Relaxed structures: SrZn2Ge2

Films of SrZn2Ge2 with (100) faces were cut to different thicknesses. Each has the bulk's composition, and bare surfaces. Indices refer to the conventional cell of the ordered crystal (P4/nmm). The in-plane lattice was held at the bulk's, and all atoms relaxed.

SrZn2Ge2 (P4/nmm), relaxed in r2SCAN:
{"group": "P4/nmm", "origin": 2, "cell": {"a": 4.362, "c": 10.616}, "sites": [["Ge", "2b", 0.25, 0.75, 0.5], ["Ge", "2c", 0.25, 0.25, 0.1336], ["Sr", "2c", 0.25, 0.25, 0.7506], ["Zn", "2a", 0.25, 0.75, 0], ["Zn", "2c", 0.25, 0.25, 0.3676]]}

SrZn2Ge2 (P4/nmm), relaxed in PBEsol:
{"group": "P4/nmm", "origin": 2, "cell": {"a": 4.325, "c": 10.543}, "sites": [["Ge", "2b", 0.25, 0.75, 0.5], ["Ge", "2c", 0.25, 0.25, 0.1336], ["Sr", "2c", 0.25, 0.25, 0.7517], ["Zn", "2a", 0.25, 0.75, 0], ["Zn", "2c", 0.25, 0.25, 0.3667]]}

SrZn2Ge2 (P4/nmm), relaxed in r2SCAN+SOC:
{"group": "P4/nmm", "origin": 2, "cell": {"a": 4.363, "c": 10.61}, "sites": [["Ge", "2b", 0.25, 0.75, 0.5], ["Ge", "2c", 0.25, 0.25, 0.1336], ["Sr", "2c", 0.25, 0.25, 0.7506], ["Zn", "2a", 0.25, 0.75, 0], ["Zn", "2c", 0.25, 0.25, 0.3676]]}

The (100) surface of SrZn2Ge2 (P4/nmm), 4.3 Å film, relaxed in r2SCAN:
10
Lattice="4.363 0 0 0 10.6138 0 0 0 15.1629" pbc="T T F"
Ge 2.181 5.291 6.232
Zn 0 4.089 6.517
Sr 0 7.652 6.492
Ge 0 1.552 6.65
Zn 2.181 0.249 6.742
Zn 0 10.365 8.421
Ge 2.181 9.062 8.513
Zn 2.181 6.525 8.646
Sr 2.181 2.962 8.671
Ge 0 5.323 8.931

The (100) surface of SrZn2Ge2 (P4/nmm), 4.3 Å film, relaxed in PBEsol:
10
Lattice="4.3244 0 0 0 10.5451 0 0 0 15.1629" pbc="T T F"
Ge 0 1.418 6.481
Zn 0 3.895 6.48
Ge 2.162 5.32 6.453
Sr 0 7.771 6.576
Zn 2.162 0.136 6.676
Zn 0 10.409 8.487
Sr 2.162 2.774 8.587
Ge 0 5.225 8.71
Zn 2.162 6.65 8.683
Ge 2.162 9.127 8.682

The (100) surface of SrZn2Ge2 (P4/nmm), 4.3 Å film, relaxed in r2SCAN+SOC:
10
Lattice="4.3631 0 0 0 10.6113 0 0 0 15.1629" pbc="T T F"
Ge 2.182 5.289 6.231
Zn 0 4.089 6.517
Sr 0 7.649 6.49
Zn 2.182 0.25 6.743
Ge 0 1.552 6.65
Zn 0 10.362 8.42
Ge 2.182 9.059 8.513
Zn 2.182 6.523 8.646
Sr 2.182 2.962 8.673
Ge 0 5.322 8.931

The (100) surface of SrZn2Ge2 (P4/nmm), 6.5 Å film, relaxed in r2SCAN:
15
Lattice="4.363 0 0 0 10.6138 0 0 0 17.3258" pbc="T T F"
Ge 0 1.341 6.347
Ge 2.181 5.348 6.319
Zn 0 3.887 6.383
Sr 0 7.849 6.511
Zn 2.181 0.225 6.669
Zn 0 0.101 8.663
Sr 2.181 2.79 8.663
Ge 0 5.191 8.663
Zn 2.181 6.548 8.663
Ge 2.181 9.12 8.663
Zn 2.181 0.225 10.657
Sr 0 7.849 10.815
Zn 0 3.887 10.943
Ge 0 1.341 10.979
Ge 2.181 5.348 11.007

The (100) surface of SrZn2Ge2 (P4/nmm), 6.5 Å film, relaxed in PBEsol:
15
Lattice="4.3244 0 0 0 10.5451 0 0 0 17.3258" pbc="T T F"
Ge 0 1.334 6.334
Ge 2.162 5.317 6.344
Zn 0 3.861 6.403
Sr 0 7.807 6.535
Zn 2.162 0.206 6.677
Zn 0 0.119 8.663
Sr 2.162 2.755 8.663
Ge 0 5.15 8.663
Zn 2.162 6.516 8.663
Ge 2.162 9.065 8.663
Zn 2.162 0.206 10.649
Sr 0 7.807 10.791
Zn 0 3.861 10.923
Ge 0 1.334 10.992
Ge 2.162 5.317 10.982

The (100) surface of SrZn2Ge2 (P4/nmm), 6.5 Å film, relaxed in r2SCAN+SOC:
15
Lattice="4.3631 0 0 0 10.6113 0 0 0 17.3258" pbc="T T F"
Ge 0 1.341 6.347
Ge 2.182 5.347 6.319
Zn 0 3.886 6.383
Sr 0 7.847 6.511
Zn 2.182 0.225 6.669
Zn 0 0.102 8.663
Sr 2.182 2.789 8.663
Ge 0 5.189 8.663
Zn 2.182 6.546 8.663
Ge 2.182 9.117 8.663
Zn 2.182 0.225 10.657
Sr 0 7.847 10.815
Zn 0 3.886 10.942
Ge 0 1.341 10.979
Ge 2.182 5.347 11.007

The (100) surface of SrZn2Ge2 (P4/nmm), 8.7 Å film, relaxed in r2SCAN:
20
Lattice="4.363 0 0 0 10.6138 0 0 0 19.4888" pbc="T T F"
Ge 2.181 5.327 6.309
Ge 0 1.317 6.433
Zn 0 3.84 6.369
Sr 0 7.939 6.498
Zn 2.181 0.188 6.569
Ge 0 5.23 8.551
Zn 2.181 6.637 8.613
Ge 2.181 9.168 8.56
Zn 0 0.054 8.716
Sr 2.181 2.721 8.653
Sr 0 7.893 10.835
Zn 2.181 10.56 10.773
Ge 0 1.446 10.929
Zn 0 3.977 10.876
Ge 2.181 5.383 10.938
Zn 0 10.426 12.92
Sr 2.181 2.675 12.991
Zn 2.181 6.774 13.12
Ge 2.181 9.297 13.056
Ge 0 5.287 13.179

The (100) surface of SrZn2Ge2 (P4/nmm), 8.7 Å film, relaxed in PBEsol:
20
Lattice="4.3244 0 0 0 10.5451 0 0 0 19.4888" pbc="T T F"
Ge 0 1.313 6.439
Zn 0 3.823 6.389
Ge 2.162 5.294 6.358
Sr 0 7.884 6.532
Zn 2.162 0.168 6.578
Ge 0 5.197 8.566
Zn 2.162 6.601 8.634
Ge 2.162 9.112 8.572
Zn 0 0.054 8.717
Sr 2.162 2.693 8.661
Sr 0 7.853 10.828
Zn 2.162 10.491 10.772
Ge 0 1.433 10.916
Zn 0 3.944 10.855
Ge 2.162 5.348 10.923
Zn 0 10.377 12.911
Sr 2.162 2.661 12.957
Ge 2.162 9.232 13.049
Ge 0 5.251 13.13
Zn 2.162 6.722 13.1

The (100) surface of SrZn2Ge2 (P4/nmm), 8.7 Å film, relaxed in r2SCAN+SOC:
20
Lattice="4.3631 0 0 0 10.6113 0 0 0 19.4888" pbc="T T F"
Ge 2.182 5.326 6.309
Ge 0 1.317 6.433
Zn 0 3.839 6.369
Sr 0 7.937 6.497
Zn 2.182 0.189 6.569
Ge 0 5.23 8.552
Zn 2.182 6.635 8.613
Ge 2.182 9.166 8.56
Zn 0 0.054 8.716
Sr 2.182 2.721 8.653
Sr 0 7.891 10.836
Zn 2.182 10.558 10.772
Ge 0 1.446 10.929
Zn 0 3.976 10.876
Ge 2.182 5.381 10.937
Zn 0 10.423 12.92
Sr 2.182 2.674 12.992
Zn 2.182 6.772 13.12
Ge 2.182 9.295 13.056
Ge 0 5.286 13.18
